Relaxed structures: W3VS4Se4

One point defect at a time was put into W3VS4Se4: Se-on-S antisite (site 3 of 4); W vacancy (next to 6 Se). The perfect cell has 36 atoms. Its lattice was held, and the atoms relaxed.

W3VS4Se4 (P3m1), spin-polarized, relaxed in r2SCAN+D3(BJ)-ATM:
{"group": "P3m1", "cell": {"a": 3.237, "c": 25.585}, "sites": [["S", "1a", 0, 0, 0.5666], ["S", "1a", 0, 0, 0.6868], ["S", "1c", "2/3", "1/3", 0.4445], ["S", "1c", "2/3", "1/3", 0.8086], ["Se", "1a", 0, 0, 0.0577], ["Se", "1a", 0, 0, 0.1896], ["Se", "1c", "2/3", "1/3", 0.3185], ["Se", "1c", "2/3", "1/3", 0.9284], ["V", "1a", 0, 0, 0.8643], ["W", "1a", 0, 0, 0.3849], ["W", "1c", "2/3", "1/3", 0.1236], ["W", "1c", "2/3", "1/3", 0.6267]]}

A neutral Se-on-S antisite (site 3 of 4) in W3VS4Se4 (P3m1), 36-atom cell, spin-polarized, relaxed in r2SCAN+D3(BJ):
{"group": "P31m", "cell": {"a": 5.6, "c": 25.316}, "sites": [["S", "1a", 0, 0, 0.3119], ["S", "2b", "1/3", "2/3", 0.3104], ["S", "2b", "1/3", "2/3", 0.4321], ["S", "3c", 0, 0.3332, 0.1913], ["S", "3c", 0, 0.3339, 0.5563], ["Se", "1a", 0, 0, 0.4383], ["Se", "1a", 0, 0, 0.8101], ["Se", "1a", 0, 0, 0.9434], ["Se", "2b", "1/3", "2/3", 0.8101], ["Se", "2b", "1/3", "2/3", 0.9434], ["Se", "3c", 0, 0.3332, 0.6836], ["Se", "3c", 0, 0.3334, 0.0705], ["V", "1a", 0, 0, 0.1352], ["V", "2b", "1/3", "2/3", 0.1352], ["W", "1a", 0, 0, 0.6165], ["W", "2b", "1/3", "2/3", 0.6166], ["W", "3c", 0, 0.3333, 0.8767], ["W", "3c", 0, 0.3371, 0.3714]]}

A neutral Se-on-S antisite (site 3 of 4) in W3VS4Se4 (P3m1), 36-atom cell, spin-polarized, relaxed in rVV10:
{"group": "P31m", "cell": {"a": 5.686, "c": 25.484}, "sites": [["S", "1a", 0, 0, 0.3113], ["S", "2b", "1/3", "2/3", 0.3097], ["S", "2b", "1/3", "2/3", 0.4325], ["S", "3c", 0, 0.3332, 0.1921], ["S", "3c", 0, 0.3339, 0.5551], ["Se", "1a", 0, 0, 0.439], ["Se", "1a", 0, 0, 0.8092], ["Se", "1a", 0, 0, 0.9443], ["Se", "2b", "1/3", "2/3", 0.8092], ["Se", "2b", "1/3", "2/3", 0.9443], ["Se", "3c", 0, 0.3332, 0.6838], ["Se", "3c", 0, 0.3334, 0.0705], ["V", "1a", 0, 0, 0.1362], ["V", "2b", "1/3", "2/3", 0.1362], ["W", "1a", 0, 0, 0.6158], ["W", "2b", "1/3", "2/3", 0.6159], ["W", "3c", 0, 0.3333, 0.8767], ["W", "3c", 0, 0.3373, 0.3712]]}

A neutral Se-on-S antisite (site 3 of 4) in W3VS4Se4 (P3m1), 36-atom cell, spin-polarized, relaxed in r2SCAN+D3(BJ)-ATM:
{"group": "P31m", "cell": {"a": 5.606, "c": 25.585}, "sites": [["S", "1a", 0, 0, 0.3125], ["S", "2b", "1/3", "2/3", 0.311], ["S", "2b", "1/3", "2/3", 0.4315], ["S", "3c", 0, 0.3332, 0.1908], ["S", "3c", 0, 0.3338, 0.5568], ["Se", "1a", 0, 0, 0.4377], ["Se", "1a", 0, 0, 0.8109], ["Se", "1a", 0, 0, 0.9428], ["Se", "2b", "1/3", "2/3", 0.8109], ["Se", "2b", "1/3", "2/3", 0.9428], ["Se", "3c", 0, 0.3332, 0.6828], ["Se", "3c", 0, 0.3334, 0.0711], ["V", "1a", 0, 0, 0.1351], ["V", "2b", "1/3", "2/3", 0.1352], ["W", "1a", 0, 0, 0.6164], ["W", "2b", "1/3", "2/3", 0.6165], ["W", "3c", 0, 0.3333, 0.8768], ["W", "3c", 0, 0.3371, 0.3714]]}

A neutral W vacancy (next to 6 Se) in W3VS4Se4 (P3m1), 36-atom cell, spin-polarized, relaxed in r2SCAN+D3(BJ):
{"group": "P31m", "cell": {"a": 5.6, "c": 25.316}, "sites": [["S", "1a", 0, 0, 0.191], ["S", "1a", 0, 0, 0.5556], ["S", "2b", "1/3", "2/3", 0.191], ["S", "2b", "1/3", "2/3", 0.5555], ["S", "3c", 0, 0.6667, 0.3124], ["S", "3c", 0, 0.6667, 0.4339], ["Se", "1a", 0, 0, 0.0701], ["Se", "1a", 0, 0, 0.6828], ["Se", "2b", "1/3", "2/3", 0.07], ["Se", "2b", "1/3", "2/3", 0.683], ["Se", "3c", 0, 0.67, 0.8114], ["Se", "3c", 0, 0.6701, 0.9421], ["V", "3c", 0, 0.6664, 0.1348], ["W", "1a", 0, 0, 0.3732], ["W", "2b", "1/3", "2/3", 0.3732], ["W", "2b", "1/3", "2/3", 0.877], ["W", "3c", 0, 0.6663, 0.6158]]}

A neutral W vacancy (next to 6 Se) in W3VS4Se4 (P3m1), 36-atom cell, spin-polarized, relaxed in rVV10:
{"group": "P31m", "cell": {"a": 5.686, "c": 25.484}, "sites": [["S", "1a", 0, 0, 0.192], ["S", "1a", 0, 0, 0.5542], ["S", "2b", "1/3", "2/3", 0.192], ["S", "2b", "1/3", "2/3", 0.5541], ["S", "3c", 0, 0.6667, 0.3117], ["S", "3c", 0, 0.6667, 0.4342], ["Se", "1a", 0, 0, 0.0705], ["Se", "1a", 0, 0, 0.6828], ["Se", "2b", "1/3", "2/3", 0.0702], ["Se", "2b", "1/3", "2/3", 0.6829], ["Se", "3c", 0, 0.6728, 0.9432], ["Se", "3c", 0, 0.6729, 0.8108], ["V", "3c", 0, 0.6664, 0.136], ["W", "1a", 0, 0, 0.373], ["W", "2b", "1/3", "2/3", 0.373], ["W", "2b", "1/3", "2/3", 0.8773], ["W", "3c", 0, 0.6662, 0.6148]]}

A neutral W vacancy (next to 6 Se) in W3VS4Se4 (P3m1), 36-atom cell, spin-polarized, relaxed in r2SCAN+D3(BJ)-ATM:
{"group": "P31m", "cell": {"a": 5.606, "c": 25.585}, "sites": [["S", "1a", 0, 0, 0.1904], ["S", "1a", 0, 0, 0.5564], ["S", "2b", "1/3", "2/3", 0.1904], ["S", "2b", "1/3", "2/3", 0.5563], ["S", "3c", 0, 0.6667, 0.3131], ["S", "3c", 0, 0.6667, 0.4334], ["Se", "1a", 0, 0, 0.0707], ["Se", "1a", 0, 0, 0.6823], ["Se", "2b", "1/3", "2/3", 0.0705], ["Se", "2b", "1/3", "2/3", 0.6824], ["Se", "3c", 0, 0.6691, 0.8119], ["Se", "3c", 0, 0.6696, 0.9414], ["V", "3c", 0, 0.6664, 0.1347], ["W", "1a", 0, 0, 0.3732], ["W", "2b", "1/3", "2/3", 0.3732], ["W", "2b", "1/3", "2/3", 0.8769], ["W", "3c", 0, 0.6663, 0.616]]}
